Relaxed structures: K2TaNbO6

In K2TaNbO6, every Ta atom was replaced by V, Sb or Bi. Each began in the structure of K2TaNbO6, and the atoms and the lattice relaxed within its symmetry.

K2VNbO6 (P4/mmm), held on the lattice of K2TaNbO6, relaxed in PBEsol (VASP):
{"group": "P4/mmm", "cell": {"a": 3.988, "c": 7.976}, "sites": [["K", "2g", 0, 0, 0.2622], ["Nb", "1c", 0.5, 0.5, 0], ["O", "2e", 0, 0.5, 0.5], ["O", "2f", 0, 0.5, 0], ["O", "2h", 0.5, 0.5, 0.2589], ["V", "1d", 0.5, 0.5, 0.5]]}
